Relaxed structures: Hf2ZrSeTe5

Hydrostatic pressure was applied to Hf2ZrSeTe5. The atoms and the lattice relaxed at each pressure.

Hf2ZrSeTe5 (P3m1), relaxed in LDA (GPAW):
{"group": "P3m1", "cell": {"a": 3.798, "c": 19.244}, "sites": [["Hf", "1a", 0, 0, 0.342], ["Hf", "1a", 0, 0, 0.6627], ["Se", "1b", "1/3", "2/3", 0.4185], ["Te", "1b", "1/3", "2/3", 0.0957], ["Te", "1b", "1/3", "2/3", 0.7557], ["Te", "1c", "2/3", "1/3", 0.2473], ["Te", "1c", "2/3", "1/3", 0.5698], ["Te", "1c", "2/3", "1/3", 0.9068], ["Zr", "1a", 0, 0, 0.0013]]}

Hf2ZrSeTe5 (P3m1), relaxed in SCAN+rVV10 (VASP):
{"group": "P3m1", "cell": {"a": 3.92, "c": 20.126}, "sites": [["Hf", "1a", 0, 0, 0.3429], ["Hf", "1a", 0, 0, 0.662], ["Se", "1b", "1/3", "2/3", 0.4135], ["Te", "1b", "1/3", "2/3", 0.091], ["Te", "1b", "1/3", "2/3", 0.7494], ["Te", "1c", "2/3", "1/3", 0.2536], ["Te", "1c", "2/3", "1/3", 0.5746], ["Te", "1c", "2/3", "1/3", 0.9116], ["Zr", "1a", 0, 0, 0.0014]]}

Hf2ZrSeTe5 (P3m1), relaxed in optB88-vdW (CP2K):
{"group": "P3m1", "cell": {"a": 3.963, "c": 20.294}, "sites": [["Hf", "1a", 0, 0, 0.3446], ["Hf", "1a", 0, 0, 0.6602], ["Se", "1b", "1/3", "2/3", 0.4157], ["Te", "1b", "1/3", "2/3", 0.0905], ["Te", "1b", "1/3", "2/3", 0.7478], ["Te", "1c", "2/3", "1/3", 0.2552], ["Te", "1c", "2/3", "1/3", 0.5726], ["Te", "1c", "2/3", "1/3", 0.9121], ["Zr", "1a", 0, 0, 0.0014]]}

Hf2ZrSeTe5 (P3m1), at 2 GPa, relaxed in r2SCAN+D3(BJ) (our DFT code):
{"group": "P3m1", "cell": {"a": 3.881, "c": 19.345}, "sites": [["Hf", "1a", 0, 0, 0.3429], ["Hf", "1a", 0, 0, 0.6619], ["Se", "1b", "1/3", "2/3", 0.4177], ["Te", "1b", "1/3", "2/3", 0.0943], ["Te", "1b", "1/3", "2/3", 0.7533], ["Te", "1c", "2/3", "1/3", 0.2498], ["Te", "1c", "2/3", "1/3", 0.5705], ["Te", "1c", "2/3", "1/3", 0.9082], ["Zr", "1a", 0, 0, 0.0013]]}

Hf2ZrSeTe5 (P3m1), at 2 GPa, relaxed in rVV10 (our DFT code):
{"group": "P3m1", "cell": {"a": 3.913, "c": 19.482}, "sites": [["Hf", "1a", 0, 0, 0.3432], ["Hf", "1a", 0, 0, 0.6615], ["Se", "1b", "1/3", "2/3", 0.4193], ["Te", "1b", "1/3", "2/3", 0.0955], ["Te", "1b", "1/3", "2/3", 0.7542], ["Te", "1c", "2/3", "1/3", 0.2489], ["Te", "1c", "2/3", "1/3", 0.569], ["Te", "1c", "2/3", "1/3", 0.9071], ["Zr", "1a", 0, 0, 0.0014]]}

Hf2ZrSeTe5 (P3m1), at 2 GPa, relaxed in SCAN+rVV10 (VASP):
{"group": "P3m1", "cell": {"a": 3.86, "c": 19.39}, "sites": [["Hf", "1a", 0, 0, 0.3436], ["Hf", "1a", 0, 0, 0.6617], ["Se", "1b", "1/3", "2/3", 0.4179], ["Te", "1b", "1/3", "2/3", 0.0947], ["Te", "1b", "1/3", "2/3", 0.753], ["Te", "1c", "2/3", "1/3", 0.2505], ["Te", "1c", "2/3", "1/3", 0.5705], ["Te", "1c", "2/3", "1/3", 0.9071], ["Zr", "1a", 0, 0, 0.001]]}

Hf2ZrSeTe5 (P3m1), at 2 GPa, relaxed in HSE06+D3(BJ) (our DFT code):
{"group": "P3m1", "cell": {"a": 3.792, "c": 18.765}, "sites": [["Hf", "1a", 0, 0, 0.3419], ["Hf", "1a", 0, 0, 0.6626], ["Se", "1b", "1/3", "2/3", 0.4212], ["Te", "1b", "1/3", "2/3", 0.0978], ["Te", "1b", "1/3", "2/3", 0.7582], ["Te", "1c", "2/3", "1/3", 0.245], ["Te", "1c", "2/3", "1/3", 0.5673], ["Te", "1c", "2/3", "1/3", 0.9047], ["Zr", "1a", 0, 0, 0.0013]]}

Hf2ZrSeTe5 (P3m1), at 2 GPa, relaxed in optB88-vdW (CP2K):
{"group": "P3m1", "cell": {"a": 3.911, "c": 19.62}, "sites": [["Hf", "1a", 0, 0, 0.344], ["Hf", "1a", 0, 0, 0.6608], ["Se", "1b", "1/3", "2/3", 0.4183], ["Te", "1b", "1/3", "2/3", 0.0939], ["Te", "1b", "1/3", "2/3", 0.7516], ["Te", "1c", "2/3", "1/3", 0.2515], ["Te", "1c", "2/3", "1/3", 0.5698], ["Te", "1c", "2/3", "1/3", 0.9087], ["Zr", "1a", 0, 0, 0.0014]]}

Hf2ZrSeTe5 (P3m1), at 4 GPa, relaxed in r2SCAN+D3(BJ) (our DFT code):
{"group": "P3m1", "cell": {"a": 3.832, "c": 18.968}, "sites": [["Hf", "1a", 0, 0, 0.3428], ["Hf", "1a", 0, 0, 0.6618], ["Se", "1b", "1/3", "2/3", 0.4199], ["Te", "1b", "1/3", "2/3", 0.0967], ["Te", "1b", "1/3", "2/3", 0.7555], ["Te", "1c", "2/3", "1/3", 0.2476], ["Te", "1c", "2/3", "1/3", 0.5683], ["Te", "1c", "2/3", "1/3", 0.9059], ["Zr", "1a", 0, 0, 0.0014]]}

Hf2ZrSeTe5 (P3m1), at 4 GPa, relaxed in rVV10 (our DFT code):
{"group": "P3m1", "cell": {"a": 3.861, "c": 19.193}, "sites": [["Hf", "1a", 0, 0, 0.3431], ["Hf", "1a", 0, 0, 0.6614], ["Se", "1b", "1/3", "2/3", 0.4212], ["Te", "1b", "1/3", "2/3", 0.0975], ["Te", "1b", "1/3", "2/3", 0.756], ["Te", "1c", "2/3", "1/3", 0.2471], ["Te", "1c", "2/3", "1/3", 0.567], ["Te", "1c", "2/3", "1/3", 0.9053], ["Zr", "1a", 0, 0, 0.0014]]}

Hf2ZrSeTe5 (P3m1), at 4 GPa, relaxed in SCAN+rVV10 (VASP):
{"group": "P3m1", "cell": {"a": 3.806, "c": 18.995}, "sites": [["Hf", "1a", 0, 0, 0.3431], ["Hf", "1a", 0, 0, 0.6621], ["Se", "1b", "1/3", "2/3", 0.42], ["Te", "1b", "1/3", "2/3", 0.0972], ["Te", "1b", "1/3", "2/3", 0.756], ["Te", "1c", "2/3", "1/3", 0.2476], ["Te", "1c", "2/3", "1/3", 0.5684], ["Te", "1c", "2/3", "1/3", 0.9045], ["Zr", "1a", 0, 0, 0.001]]}

Hf2ZrSeTe5 (P3m1), at 4 GPa, relaxed in HSE06+D3(BJ) (our DFT code):
{"group": "P3m1", "cell": {"a": 3.744, "c": 18.553}, "sites": [["Hf", "1a", 0, 0, 0.3419], ["Hf", "1a", 0, 0, 0.6624], ["Se", "1b", "1/3", "2/3", 0.4229], ["Te", "1b", "1/3", "2/3", 0.0995], ["Te", "1b", "1/3", "2/3", 0.7596], ["Te", "1c", "2/3", "1/3", 0.2436], ["Te", "1c", "2/3", "1/3", 0.5655], ["Te", "1c", "2/3", "1/3", 0.9032], ["Zr", "1a", 0, 0, 0.0014]]}

Hf2ZrSeTe5 (P3m1), at 4 GPa, relaxed in optB88-vdW (CP2K):
{"group": "P3m1", "cell": {"a": 3.867, "c": 19.228}, "sites": [["Hf", "1a", 0, 0, 0.3439], ["Hf", "1a", 0, 0, 0.6605], ["Se", "1b", "1/3", "2/3", 0.4203], ["Te", "1b", "1/3", "2/3", 0.0963], ["Te", "1b", "1/3", "2/3", 0.7535], ["Te", "1c", "2/3", "1/3", 0.2495], ["Te", "1c", "2/3", "1/3", 0.5677], ["Te", "1c", "2/3", "1/3", 0.9067], ["Zr", "1a", 0, 0, 0.0016]]}

Hf2ZrSeTe5 (P3m1), at 6 GPa, relaxed in r2SCAN+D3(BJ) (our DFT code):
{"group": "P3m1", "cell": {"a": 3.787, "c": 18.735}, "sites": [["Hf", "1a", 0, 0, 0.3427], ["Hf", "1a", 0, 0, 0.6617], ["Se", "1b", "1/3", "2/3", 0.4215], ["Te", "1b", "1/3", "2/3", 0.0984], ["Te", "1b", "1/3", "2/3", 0.7572], ["Te", "1c", "2/3", "1/3", 0.2461], ["Te", "1c", "2/3", "1/3", 0.5666], ["Te", "1c", "2/3", "1/3", 0.9043], ["Zr", "1a", 0, 0, 0.0014]]}

Hf2ZrSeTe5 (P3m1), at 6 GPa, relaxed in rVV10 (our DFT code):
{"group": "P3m1", "cell": {"a": 3.813, "c": 19.003}, "sites": [["Hf", "1a", 0, 0, 0.3431], ["Hf", "1a", 0, 0, 0.6612], ["Se", "1b", "1/3", "2/3", 0.4228], ["Te", "1b", "1/3", "2/3", 0.099], ["Te", "1b", "1/3", "2/3", 0.7573], ["Te", "1c", "2/3", "1/3", 0.2457], ["Te", "1c", "2/3", "1/3", 0.5654], ["Te", "1c", "2/3", "1/3", 0.9039], ["Zr", "1a", 0, 0, 0.0015]]}

Hf2ZrSeTe5 (P3m1), at 6 GPa, relaxed in SCAN+rVV10 (VASP):
{"group": "P3m1", "cell": {"a": 3.755, "c": 18.753}, "sites": [["Hf", "1a", 0, 0, 0.3426], ["Hf", "1a", 0, 0, 0.6618], ["Se", "1b", "1/3", "2/3", 0.4216], ["Te", "1b", "1/3", "2/3", 0.0996], ["Te", "1b", "1/3", "2/3", 0.7577], ["Te", "1c", "2/3", "1/3", 0.2455], ["Te", "1c", "2/3", "1/3", 0.5664], ["Te", "1c", "2/3", "1/3", 0.9033], ["Zr", "1a", 0, 0, 0.0015]]}

Hf2ZrSeTe5 (P3m1), at 6 GPa, relaxed in HSE06+D3(BJ) (our DFT code):
{"group": "P3m1", "cell": {"a": 3.703, "c": 18.394}, "sites": [["Hf", "1a", 0, 0, 0.342], ["Hf", "1a", 0, 0, 0.6622], ["Se", "1b", "1/3", "2/3", 0.4243], ["Te", "1b", "1/3", "2/3", 0.1007], ["Te", "1b", "1/3", "2/3", 0.7606], ["Te", "1c", "2/3", "1/3", 0.2426], ["Te", "1c", "2/3", "1/3", 0.5641], ["Te", "1c", "2/3", "1/3", 0.9021], ["Zr", "1a", 0, 0, 0.0014]]}

Hf2ZrSeTe5 (P3m1), at 6 GPa, relaxed in optB88-vdW (CP2K):
{"group": "P3m1", "cell": {"a": 3.826, "c": 18.975}, "sites": [["Hf", "1a", 0, 0, 0.3438], ["Hf", "1a", 0, 0, 0.6605], ["Se", "1b", "1/3", "2/3", 0.4217], ["Te", "1b", "1/3", "2/3", 0.0979], ["Te", "1b", "1/3", "2/3", 0.7551], ["Te", "1c", "2/3", "1/3", 0.248], ["Te", "1c", "2/3", "1/3", 0.5662], ["Te", "1c", "2/3", "1/3", 0.9052], ["Zr", "1a", 0, 0, 0.0016]]}

Hf2ZrSeTe5 (P3m1), at 8 GPa, relaxed in r2SCAN+D3(BJ) (our DFT code):
{"group": "P3m1", "cell": {"a": 3.748, "c": 18.555}, "sites": [["Hf", "1a", 0, 0, 0.3427], ["Hf", "1a", 0, 0, 0.6617], ["Se", "1b", "1/3", "2/3", 0.4228], ["Te", "1b", "1/3", "2/3", 0.0997], ["Te", "1b", "1/3", "2/3", 0.7584], ["Te", "1c", "2/3", "1/3", 0.2448], ["Te", "1c", "2/3", "1/3", 0.5653], ["Te", "1c", "2/3", "1/3", 0.9031], ["Zr", "1a", 0, 0, 0.0015]]}

Hf2ZrSeTe5 (P3m1), at 8 GPa, relaxed in rVV10 (our DFT code):
{"group": "P3m1", "cell": {"a": 3.769, "c": 18.867}, "sites": [["Hf", "1a", 0, 0, 0.3431], ["Hf", "1a", 0, 0, 0.6611], ["Se", "1b", "1/3", "2/3", 0.424], ["Te", "1b", "1/3", "2/3", 0.1002], ["Te", "1b", "1/3", "2/3", 0.7584], ["Te", "1c", "2/3", "1/3", 0.2446], ["Te", "1c", "2/3", "1/3", 0.5642], ["Te", "1c", "2/3", "1/3", 0.9029], ["Zr", "1a", 0, 0, 0.0015]]}

Hf2ZrSeTe5 (P3m1), at 8 GPa, relaxed in LDA (GPAW):
{"group": "P3m1", "cell": {"a": 3.623, "c": 18.384}, "sites": [["Hf", "1a", 0, 0, 0.3425], ["Hf", "1a", 0, 0, 0.6615], ["Se", "1b", "1/3", "2/3", 0.426], ["Te", "1b", "1/3", "2/3", 0.1023], ["Te", "1b", "1/3", "2/3", 0.761], ["Te", "1c", "2/3", "1/3", 0.2419], ["Te", "1c", "2/3", "1/3", 0.5624], ["Te", "1c", "2/3", "1/3", 0.9007], ["Zr", "1a", 0, 0, 0.0016]]}

Hf2ZrSeTe5 (P3m1), at 8 GPa, relaxed in SCAN+rVV10 (VASP):
{"group": "P3m1", "cell": {"a": 3.709, "c": 18.572}, "sites": [["Hf", "1a", 0, 0, 0.3421], ["Hf", "1a", 0, 0, 0.6625], ["Se", "1b", "1/3", "2/3", 0.4227], ["Te", "1b", "1/3", "2/3", 0.1009], ["Te", "1b", "1/3", "2/3", 0.7598], ["Te", "1c", "2/3", "1/3", 0.2434], ["Te", "1c", "2/3", "1/3", 0.5655], ["Te", "1c", "2/3", "1/3", 0.9017], ["Zr", "1a", 0, 0, 0.0013]]}

Hf2ZrSeTe5 (P3m1), at 8 GPa, relaxed in HSE06+D3(BJ) (our DFT code):
{"group": "P3m1", "cell": {"a": 3.663, "c": 18.283}, "sites": [["Hf", "1a", 0, 0, 0.342], ["Hf", "1a", 0, 0, 0.662], ["Se", "1b", "1/3", "2/3", 0.4255], ["Te", "1b", "1/3", "2/3", 0.1018], ["Te", "1b", "1/3", "2/3", 0.7614], ["Te", "1c", "2/3", "1/3", 0.2416], ["Te", "1c", "2/3", "1/3", 0.5629], ["Te", "1c", "2/3", "1/3", 0.9012], ["Zr", "1a", 0, 0, 0.0015]]}

Hf2ZrSeTe5 (P3m1), at 8 GPa, relaxed in optB88-vdW (CP2K):
{"group": "P3m1", "cell": {"a": 3.789, "c": 18.79}, "sites": [["Hf", "1a", 0, 0, 0.3437], ["Hf", "1a", 0, 0, 0.6605], ["Se", "1b", "1/3", "2/3", 0.4229], ["Te", "1b", "1/3", "2/3", 0.099], ["Te", "1b", "1/3", "2/3", 0.7563], ["Te", "1c", "2/3", "1/3", 0.2468], ["Te", "1c", "2/3", "1/3", 0.5651], ["Te", "1c", "2/3", "1/3", 0.904], ["Zr", "1a", 0, 0, 0.0016]]}
